CaPtAu2 (P4/mmm)

The starting structure is a calculated one from the Alexandria database (agm003170166).

Method
r2SCAN: meta-GGA DFT (our DFT code), gave the structure
HSE06: hybrid DFT (our DFT code), relaxed for itself

Computing times, on virtual CPUs of a shared AMD EPYC server
Method | k-points | One run
r2SCAN (our DFT code) | 9×9×9 | 32 s on 1 CPU
r2SCAN (VASP) | 9×9×9 | not given
r2SCAN+SOC (our DFT code) | 9×9×9 | 54 s on 1 CPU
HSE06 (our DFT code) | 7×7×7 | 58 s on 2 CPUs
One run is the wall time to compute the 4-atom cell from scratch, at fixed geometry with those k-points, plus any analysis of its bands, orbitals and charges, which differs between methods.

The plasma energy is the unscreened one, from the bands' slopes on the Fermi surface, which was sampled on a fine grid of its own, and not on the k-mesh. It is not the plasmon's energy, which is shifted by transitions between bands. Among metals that have been measured, Drude fits to optical data mostly come within 10% of such values for simple and noble metals. They are up to about 40% lower for transition metals and their compounds, and lower still for strongly correlated ones. The mean over directions is a root mean square. Spin-orbit coupling can matter with Au and Pt: in tests on metals with 5d elements, it lowered the plasma energy by 5% typically and 17% at most. The product ρλ of resistivity and mean free path follows from the Fermi surface alone, which was sampled on a fine grid of its own, and not on the k-mesh. It assumes one mean free path λ for all electrons, and gives neither ρ nor λ by itself. The smaller it is, the less resistivity a thin film's or wire's surfaces add. As a guide to real films it is rough: among metals that have been measured, fits to resistivity against thickness match it for some, and are larger for most, at times tenfold. The mean over directions is a harmonic one, and can be far from the value in any one direction: here the values in the basal plane and along c differ by a factor of up to 1.5. Spin-orbit coupling can matter with Au and Pt: in tests on W and Pt, it raised ρλ by 10 to 25%. HSE06 tends to make a metal's bands too wide and its moments too large, so a GGA is often nearer to measurement.

Structure
The crystal is tetragonal (P4/mmm). Its primitive cell in POSCAR format:
CaPtAu2
1.0
4.192 0 0
0 4.192 0
0 0 4.158
Ca Pt Au
1 1 2
Direct
0 0 0
0.5 0.5 0
0 0.5 0.5
0.5 0 0.5

Stability
At 0 K, r2SCAN finds no imaginary vibration at the zone centre.

Properties
Method | Formation energy (eV/atom) | Volume per atom (Å³) | Drude plasma energy (mean over directions), in eV | Resistivity times mean free path, ρλ (mean over directions), in 10⁻¹⁶ Ω m²
r2SCAN | −0.611 | 18.27 | 4.83 | 22.0
HSE06 | −0.582 | 18.34 | n/a | n/a

It has no band gap in r2SCAN. It has none in HSE06 either. Local-orbital BLYP in the program SIESTA disagrees on the volume per atom, giving 20.41 Å³.